Mn3Ni2IrSi6 (C2/m)

This crystal was built from MnCoSi2 (P4/mmm) by replacing 33.3% of the Co by Ir in an ordered pattern, then replacing Co by Ni.

Method
We optimised the atoms and lattice with plane-wave r2SCAN in our DFT code, keeping the symmetry. For comparison we relaxed it with the hybrid HSE12s (our DFT code) and PBEsol (our DFT code).

Computing times, on virtual CPUs of a shared AMD EPYC server
Method | k-points | One run
r2SCAN (our DFT code) | 7×7×5 | 1.9 min on 1 CPU
PBEsol (our DFT code) | 7×7×5 | 60 s on 1 CPU
r2SCAN-L (VASP) | 7×7×5 | not given
r2SCAN+rVV10 (our DFT code) | 7×7×5 | 47 s on 1 CPU
HSE12s (our DFT code) | 7×7×5 | 79 s on 6 CPUs
One run is the wall time to compute the 12-atom cell from scratch, at fixed geometry with those k-points, plus any analysis of its bands, orbitals and charges, which differs between methods.

The properties listed below are for a state with no moment on Mn or Ni. The formation energy's elemental references include antiferromagnetic fcc Mn. HSE12s tends to make a metal's bands too wide and its moments too large, so a GGA is often nearer to measurement. HSE12s is a refit of the screened hybrid HSE06, with more exact exchange of half the range. The density of states is a broadened average over interpolated bands, and can be 20% or more from the value at the Fermi level itself.

Structure
The crystal is monoclinic (C2/m). Its primitive cell in POSCAR format:
Mn3Ni2IrSi6
1.0
3.9132 -0.0025 2.9118
-0.0025 3.9132 2.9118
-3.8932 -3.8932 2.8872
Si Mn Ir Ni
6 3 1 2
Direct
0.981 0.5075 0.0082
0.3523 0.8258 0.3251
0.6667 0.1667 0.6667
0.5075 0.981 0.0082
0.8258 0.3523 0.3251
0.1667 0.6667 0.6667
0.9982 0.9982 0.0076
0.3352 0.3352 0.3257
0.6667 0.6667 0.6667
0.1667 0.1667 0.6667
0.4843 0.4843 0.9853
0.849 0.849 0.3481

Properties
Property | Method and value
Formation energy (eV/atom) | r2SCAN gives −0.269, PBEsol gives −0.482
Volume per atom (Å³) | r2SCAN gives 11.08, HSE12s gives 10.88, PBEsol gives 11.11
Bulk modulus (GPa) | r2SCAN gives 243, PBEsol gives 237
Density of states within 0.4 eV of E_F (states/eV per atom) | r2SCAN gives 0.41, HSE12s gives 0.21, PBEsol gives 0.48

It has no band gap in r2SCAN. It has none in HSE12s either.

Stability
At 0 K, PBEsol finds no imaginary vibration at the zone centre, though the machine-learned potential SevenNet-0 finds it unstable, with imaginary vibration in a supercell of 48 atoms (down to 62i cm⁻¹).